Relaxed structures from a DFT study of Na on As's site in As2Se3 (C2/m)

They can include metastable forms and reference structures, such as a clean host or a free molecule. Learned potentials proposed many of the starting structures, and made any amorphous part.

A periodic cell (19 As, 1 Na and 30 Se atoms, charge -2), relaxed in DD-RSH-CAM:
50
Lattice="-0.8078 0 9.4708 6.8407 -9.333 0.0162 6.8407 9.333 0.0162" pbc="T T T"
Se 5.053 -5.544 0.282
Se 4.968 -1.856 0.329
Se 11.961 0.003 0.287
Se 4.967 1.865 0.328
Se 5.053 5.554 0.282
As 9.553 -3.792 1.237
As 9.554 3.799 1.24
As 9.697 0.003 1.337
As 2.585 -1.748 1.56
As 2.585 1.754 1.56
Se 7.041 -7.299 2.68
Se 7.136 -3.603 2.677
Se 7.221 0.003 2.695
Se 7.136 3.611 2.677
Se 7.042 7.304 2.68
Se 3.467 0.005 3.081
Se 3.398 -3.71 3.223
Se 10.406 -1.87 3.246
Se 10.405 1.875 3.248
Se 3.398 3.715 3.221
As 7.95 -5.551 4.012
As 7.949 5.558 4.014
As 8.16 -1.838 4.071
As 8.158 1.843 4.071
Na 1.011 0.003 4.622
As 11.5 0.004 5.295
As 4.833 -5.579 5.367
As 4.749 -1.853 5.425
As 4.747 1.859 5.425
As 4.835 5.586 5.367
Se 9.472 -3.704 6.28
Se 2.527 -1.902 6.318
Se 9.38 0.004 6.349
Se 2.527 1.909 6.319
Se 9.471 3.711 6.283
Se 5.803 -7.481 6.626
Se 5.803 7.488 6.626
Se 5.8 -3.671 6.704
Se 5.8 3.678 6.703
Se 5.739 0.004 6.756
As 3.324 -3.664 8.209
As 10.252 -1.907 8.162
As 10.253 1.912 8.163
As 3.323 3.668 8.208
As 3.277 0.001 8.337
Se 7.876 -5.507 9.143
Se 7.877 5.511 9.146
Se 7.974 -1.825 9.186
Se 7.975 1.831 9.186
Se 0.954 0.001 9.279

A periodic cell (20 As and 30 Se atoms), relaxed in HSE06:
50
Lattice="-0.8078 0 9.4708 6.8407 -9.333 0.0162 6.8407 9.333 0.0162" pbc="T T T"
Se 5.125 1.94 0.173
Se 5.058 -1.816 0.272
Se 5.005 5.619 0.291
Se 4.982 -5.62 0.411
Se 11.787 -0.022 0.433
As 2.756 -1.887 1.17
As 2.801 1.968 1.209
As 9.523 -3.816 1.294
As 9.518 -0.083 1.377
As 9.562 3.667 1.415
Se 7.239 -7.512 2.827
Se 7.111 -3.749 2.787
Se 7.005 0.006 2.797
Se 7.045 3.775 2.758
Se 7.184 7.56 2.817
Se 3.452 -3.764 3.214
Se 10.242 -1.793 3.223
Se 10.203 1.885 3.209
Se 3.52 3.783 3.178
Se 3.616 -0.052 3.404
As 8.162 -5.595 4.118
As 8.042 -1.876 4.122
As 7.968 1.896 4.091
As 8.078 5.623 4.092
As 1.324 0.016 4.213
As 4.641 1.507 5.073
As 4.825 -2.038 5.41
As 4.864 -5.639 5.49
As 11.701 0.049 5.505
As 4.961 5.701 5.49
Se 2.619 1.868 6.245
Se 9.54 -3.639 6.255
Se 2.616 -1.932 6.343
Se 9.449 0.073 6.344
Se 9.476 3.739 6.407
Se 5.769 -0.112 6.598
Se 5.836 -7.459 6.832
Se 5.824 -3.823 6.837
Se 5.773 3.9 6.882
Se 5.822 7.588 6.854
As 3.413 -0.035 8.1
As 3.619 3.766 8.062
As 3.359 -3.816 8.199
As 10.153 -1.873 8.207
As 10.136 1.827 8.268
Se 1.119 0.037 9.14
Se 7.864 -1.905 9.19
Se 7.87 1.896 9.197
Se 7.901 5.687 9.205
Se 7.837 -5.643 9.293

A periodic cell (19 As, 1 Na and 30 Se atoms), relaxed in HSE06:
50
Lattice="-0.8078 0 9.4708 6.8407 -9.333 0.0162 6.8407 9.333 0.0162" pbc="T T T"
Se 5.144 1.856 0.059
Se 5.029 -1.719 0.264
Se 4.924 5.46 0.313
Se 11.667 -0.096 0.405
Se 4.971 -5.472 0.456
As 9.351 0.011 1.022
As 2.302 -1.712 1.282
As 2.307 1.805 1.254
As 9.524 -3.961 1.42
As 9.605 3.809 1.511
Se 6.98 7.363 2.565
Se 7.1 -7.484 2.665
Se 7.014 0.075 2.721
Se 6.945 3.723 2.674
Se 7.097 -3.775 2.986
Se 10.137 1.892 3.097
Se 3.413 3.741 3.122
Se 3.27 -3.785 3.239
Se 10.279 -1.845 3.241
Se 4.702 0.217 3.23
As 7.915 1.975 4.043
As 7.811 5.604 3.972
As 8.039 -5.744 4.068
As 8.299 -2.203 4.451
Na 1.079 -0.126 4.654
As 5.026 1.558 5.234
As 11.559 0.081 5.286
As 4.832 5.717 5.302
As 4.868 -5.605 5.425
As 4.924 -2.044 5.435
Se 2.814 1.809 5.912
Se 9.376 -3.71 6.126
Se 2.689 -2.01 6.169
Se 9.427 0.088 6.358
Se 9.472 3.707 6.367
Se 5.794 7.629 6.526
Se 5.85 -7.474 6.628
Se 5.852 -3.867 6.848
Se 5.79 -0.211 6.833
Se 5.723 4.128 6.905
As 3.496 -0.005 8.11
As 10.104 1.992 8.073
As 3.594 3.661 8.102
As 10.121 -1.833 8.208
As 3.36 -3.599 8.353
Se 7.846 -1.876 9.004
Se 7.876 1.911 9.006
Se 0.782 0.03 9.141
Se 7.849 5.848 9.242
Se 7.755 -5.71 9.324

A periodic cell (20 As and 30 Se atoms), relaxed in HSE06:
50
Lattice="-0.8078 0 9.4708 6.8407 -9.333 0.0162 6.8407 9.333 0.0162" pbc="T T T"
Se 5.126 1.968 0.12
Se 5.075 -1.777 0.267
Se 4.981 5.626 0.306
Se 4.993 -5.6 0.402
Se 11.778 -0.034 0.384
As 2.766 -1.869 1.154
As 2.718 1.948 1.222
As 9.5 -3.808 1.324
As 9.56 3.7 1.396
As 9.395 -0.036 1.476
Se 7.05 3.825 2.704
Se 7.274 -7.544 2.768
Se 7.067 0.083 2.773
Se 7.165 7.548 2.767
Se 7.175 -3.76 2.929
Se 3.445 -3.749 3.211
Se 10.321 -1.778 3.213
Se 10.184 1.927 3.214
Se 3.548 3.754 3.166
Se 3.605 -0.046 3.386
As 7.922 1.928 4.054
As 8.056 5.64 4.061
As 8.219 -5.64 4.173
As 1.302 -0.011 4.184
As 8.246 -2.017 4.326
As 4.605 1.539 5.058
As 4.8 -2.009 5.375
As 4.839 5.728 5.39
As 4.883 -5.629 5.493
As 11.68 0.079 5.495
Se 9.381 -3.634 6.104
Se 2.574 1.845 6.228
Se 2.607 -1.932 6.329
Se 9.44 0.107 6.353
Se 9.489 3.756 6.405
Se 5.743 -0.092 6.581
Se 5.832 -7.45 6.845
Se 5.849 -3.795 6.803
Se 5.676 3.948 6.798
Se 5.741 7.561 6.793
As 3.415 -0.028 8.072
As 3.601 3.76 8.107
As 3.374 -3.803 8.165
As 10.114 -1.766 8.296
As 10.133 1.858 8.286
Se 1.099 0.038 9.124
Se 7.86 1.926 9.209
Se 7.923 5.694 9.183
Se 7.778 -5.627 9.345
Se 7.814 -1.866 9.274

A periodic cell (19 As, 1 Na and 30 Se atoms), relaxed in DD-RSH-CAM:
50
Lattice="-0.8078 0 9.4708 6.8407 -9.333 0.0162 6.8407 9.333 0.0162" pbc="T T T"
Se 4.982 -1.809 0.239
Se 4.994 1.834 0.206
Se 4.952 -5.532 0.329
Se 11.68 -0.009 0.308
Se 4.946 5.521 0.298
As 9.386 -0.006 0.998
As 2.389 -1.809 1.286
As 2.404 1.819 1.279
As 9.548 -3.821 1.455
As 9.56 3.795 1.474
Se 7.046 -7.402 2.621
Se 7.026 7.381 2.604
Se 7.051 -3.71 2.824
Se 7.064 0.005 2.845
Se 7.032 3.698 2.794
Se 10.222 1.875 3.15
Se 3.368 3.752 3.142
Se 3.349 -3.751 3.16
Se 10.237 -1.879 3.157
Se 4.752 0.058 3.218
As 7.941 -5.672 4.021
As 7.911 5.649 4.011
As 8.093 2.017 4.241
As 8.135 -2.044 4.277
Na 1.074 -0.023 4.601
As 11.575 0.01 5.317
As 4.849 -5.594 5.396
As 4.988 -1.867 5.418
As 5.017 1.738 5.355
As 4.861 5.598 5.395
Se 2.764 1.863 6.025
Se 2.725 -1.906 6.095
Se 9.412 -3.728 6.224
Se 9.386 0.013 6.25
Se 9.418 3.735 6.258
Se 5.795 -7.504 6.638
Se 5.791 7.531 6.628
Se 5.799 -3.871 6.88
Se 5.849 -0.053 6.865
Se 5.779 3.914 6.901
As 10.092 -1.945 8.109
As 10.091 1.951 8.104
As 3.363 -3.647 8.223
As 3.381 -0.006 8.183
As 3.404 3.647 8.17
Se 7.829 -1.915 9.014
Se 7.833 1.914 9.021
Se 0.886 0.002 9.11
Se 7.823 -5.752 9.259
Se 7.829 5.761 9.251
